Relaxed structures: Ba2SrIn2As4

In Ba2SrIn2As4, a fraction x of the As atoms was replaced by P. Every composition used one cell of 9 atoms with 4 of these sites, and the atoms and the lattice relaxed.

Ba2SrIn2As3P (Cm), relaxed in PBEsol (VASP):
{"group": "Cm", "cell": {"a": 16.353, "b": 4.329, "c": 7.672, "beta": 108.42}, "sites": [["As", "2a", 0.0213, 0.5, 0.7199], ["As", "2a", 0.2137, 0, 0.2057], ["As", "2a", 0.4771, 0, 0.2799], ["Ba", "2a", 0.129, 0, 0.5542], ["Ba", "2a", 0.3717, 0.5, 0.4515], ["In", "2a", 0.1683, 0.5, 0.9839], ["In", "2a", 0.3334, 0, 0.0055], ["P", "2a", 0.2853, 0.5, 0.7977], ["Sr", "2a", 0.0002, 0, 0.0017]]}

Ba2SrIn2As3P (Cm), relaxed in r2SCAN (VASP):
{"group": "Cm", "cell": {"a": 16.632, "b": 4.34, "c": 7.877, "beta": 108.88}, "sites": [["As", "2a", 0.0235, 0.5, 0.7294], ["As", "2a", 0.2137, 0, 0.2019], ["As", "2a", 0.4753, 0, 0.2692], ["Ba", "2a", 0.1259, 0, 0.5497], ["Ba", "2a", 0.3751, 0.5, 0.4538], ["In", "2a", 0.1691, 0.5, 0.9835], ["In", "2a", 0.3319, 0, 0.0083], ["P", "2a", 0.2854, 0.5, 0.8035], ["Sr", "2a", 0.0001, 0, 0.0006]]}

Ba2SrIn2As2P2 (Cm), relaxed in PBEsol (VASP):
{"group": "Cm", "cell": {"a": 16.336, "b": 4.274, "c": 7.681, "beta": 108.94}, "sites": [["As", "2a", 0.2857, 0.5, 0.7909], ["As", "2a", 0.4793, 0, 0.2762], ["Ba", "2a", 0.1245, 0, 0.551], ["Ba", "2a", 0.3745, 0.5, 0.4503], ["In", "2a", 0.166, 0.5, 0.9907], ["In", "2a", 0.3309, 0, 0.0164], ["P", "2a", 0.0254, 0.5, 0.7295], ["P", "2a", 0.2142, 0, 0.2015], ["Sr", "2a", 0.4996, 0.5, 0.9934]]}

Ba2SrIn2As2P2 (Cm), relaxed in r2SCAN (VASP):
{"group": "Cm", "cell": {"a": 16.593, "b": 4.304, "c": 7.852, "beta": 109.28}, "sites": [["As", "2a", 0.0226, 0.5, 0.7305], ["As", "2a", 0.2141, 0, 0.2048], ["Ba", "2a", 0.1238, 0, 0.5469], ["Ba", "2a", 0.3776, 0.5, 0.4505], ["In", "2a", 0.1696, 0.5, 0.9835], ["In", "2a", 0.3331, 0, 0.0116], ["P", "2a", 0.2858, 0.5, 0.8047], ["P", "2a", 0.4735, 0, 0.2625], ["Sr", "2a", 0.0001, 0, 0.005]]}

Ba2SrIn2AsP3 (Cm), relaxed in PBEsol (VASP):
{"group": "Cm", "cell": {"a": 16.205, "b": 4.25, "c": 7.623, "beta": 108.71}, "sites": [["As", "2a", 0.4783, 0, 0.2776], ["Ba", "2a", 0.1272, 0, 0.552], ["Ba", "2a", 0.3729, 0.5, 0.4538], ["In", "2a", 0.1669, 0.5, 0.9879], ["In", "2a", 0.3311, 0, 0.0101], ["P", "2a", 0.025, 0.5, 0.7272], ["P", "2a", 0.2139, 0, 0.2001], ["P", "2a", 0.2851, 0.5, 0.7971], ["Sr", "2a", 0.4996, 0.5, 0.9943]]}

Ba2SrIn2P4 (C2/m), relaxed in PBEsol (VASP):
{"group": "C2/m", "cell": {"a": 16.164, "b": 4.209, "c": 7.606, "beta": 109.17}, "sites": [["Ba", "4i", 0.1241, 0, 0.5479], ["In", "4i", 0.1678, 0.5, 0.987], ["P", "4i", 0.0239, 0.5, 0.7295], ["P", "4i", 0.2144, 0, 0.2026], ["Sr", "2a", 0, 0, 0]]}

Ba2SrIn2P4 (C2/m), relaxed in r2SCAN (VASP):
{"group": "C2/m", "cell": {"a": 16.419, "b": 4.246, "c": 7.765, "beta": 109.41}, "sites": [["Ba", "4i", 0.1226, 0, 0.5459], ["In", "4i", 0.1682, 0.5, 0.9858], ["P", "4i", 0.0253, 0.5, 0.7359], ["P", "4i", 0.2143, 0, 0.1972], ["Sr", "2a", 0, 0, 0]]}
